Relaxed structures: SnSi5C6

The amount of N in SnSi5C6 was varied, by putting it in place of one C atom (site 6 of 6) in cells of 36 and 12 atoms. In each cell the atoms and the lattice relaxed.

N substituting for C (site 6 of 6) in SnSi5C6 (P3m1), 5.56% N, relaxed in PBE (VASP):
{"group": "P31m", "cell": {"a": 5.473, "c": 15.754}, "sites": [["C", "1a", 0, 0, 0.3013], ["C", "2b", "1/3", "2/3", 0.3018], ["C", "2b", "1/3", "2/3", 0.9408], ["C", "3c", 0, 0.3333, 0.4614], ["C", "3c", 0, 0.3342, 0.7818], ["C", "3c", 0, 0.6648, 0.1438], ["C", "3c", 0, 0.6669, 0.622], ["N", "1a", 0, 0, 0.9283], ["Si", "1a", 0, 0, 0.1808], ["Si", "1a", 0, 0, 0.8164], ["Si", "2b", "1/3", "2/3", 0.1813], ["Si", "2b", "1/3", "2/3", 0.8221], ["Si", "3c", 0, 0.3332, 0.3409], ["Si", "3c", 0, 0.334, 0.661], ["Si", "3c", 0, 0.6667, 0.5009], ["Sn", "3c", 0, 0.6749, 0.0023]]}

N substituting for C (site 6 of 6) in SnSi5C6 (P3m1), 16.7% N, spin-polarized, relaxed in PBE (VASP):
12
Lattice="-1.5657 -2.7119 0 3.1314 0 0 0 0 16.0173" pbc="T T T"
Sn 0 0 0.047
C 0 0 2.421
Si 0 -1.808 2.974
C 0 -1.808 4.89
Si 1.566 -0.904 5.505
C 1.566 -0.904 7.41
Si 0 0 8.034
C 0 0 9.943
Si 1.566 -0.904 10.56
C 1.566 -0.904 12.467
Si 0 -1.808 13.069
N 0 -1.808 14.841
